Magnetic moments of LiCo3Al2O8 (R3m)

The starting structure is that of LiRh3Fe2O8 (R3m), with Rh replaced by Co, and Fe replaced by Al.

VASP relaxed the atoms and the lattice in PBE+U, with PBE PAW potentials (Li_sv, O, Al, Co), a 520 eV cutoff, Gaussian smearing of 0.05 eV, U = 3.32 eV on Co d and 5×5×5 k-points along the computed cell's own vectors. r2SCAN was run once at that geometry, with no U, from the same starting spins. The spins are collinear and spin–orbit coupling is left out, so no moment has an orbital part. An atom's moment is the part within a sphere round it, so the atoms' moments needn't add up to the cell's.

Computing times, on virtual CPUs of a shared server
Method | k-points | Work | Runs | Total CPU time
PBE+U (VASP) | 5×5×5 | 1 cell of 14 atoms, relaxed | 19 | 7 h
r2SCAN (VASP) | 5×5×5 | 1 cell of 14 atoms, fixed geometry | 1 | 8.3 min
A total includes any relaxation, mostly from another method's geometry, and further runs for band edges, spin states, other properties or references, whose cells and meshes can differ.

The PBE+U formation energy is against the pure elements, each relaxed by the same method but with no U on Co. It includes the fitted corrections of Wang et al. (2021) that the Materials Project uses: −0.687 eV for each O and −1.638 eV for each Co. In a test on known compounds, such values lay typically 0.05 eV per atom from measured enthalpies, and over 0.18 in one case of ten. It doesn't show whether the crystal is stable against other compounds.

Net spin moment of the 14-atom cell: PBE+U gives 0.00 μB, r2SCAN gives 0.01 μB
Formation energy: PBE+U gives −2.224 eV/atom
Volume: PBE+U gives 9.16 Å³ per atom

In PBE+U the state given has no atom with a moment of 0.1 μB or more, and a gap at the computed k-points. Its spins started with sizes of 0.6 μB on Co. The crystal was first relaxed from a start with parallel spins, and two other patterns of signs were then tried at that geometry. Both ended with much the same moments as the first. An order that wasn't tried may lie lower. The same was done from high starting moments on Co, which ended 127 meV per atom higher, with up to 3.1 μB on Co. The relaxation kept the symmetry of the atoms and their starting spins. Any distortions of under 0.02 Å were then averaged out.

The crystal is trigonal (R3m). Its 14-atom cell in POSCAR format:
LiCo3Al2O8
1.0
2.834 1.6362 4.6097
-2.834 1.6362 4.6097
0 -3.2725 4.6097
Li O Al Co
1 8 2 3
Direct
0.247 0.247 0.247
0.3887 0.3887 0.3887
0.3883 0.3883 0.8374
0.8374 0.3883 0.3883
0.3883 0.8374 0.3883
0.8696 0.8696 0.8696
0.8656 0.8656 0.3947
0.3947 0.8656 0.8656
0.8656 0.3947 0.8656
0.6232 0.6232 0.6232
0.0018 0.0018 0.0018
0.6232 0.6232 0.1335
0.1335 0.6232 0.6232
0.6232 0.1335 0.6232

Spin moments in μB, in the same order of atoms:
PBE+U: 0.00 0.00 0.00 0.00 0.00 0.00 0.00 0.00 0.00 0.00 0.00 0.00 0.00 0.00
r2SCAN: 0.00 0.00 0.00 0.00 0.00 0.00 0.00 0.00 0.00 0.00 0.00 0.00 0.00 0.00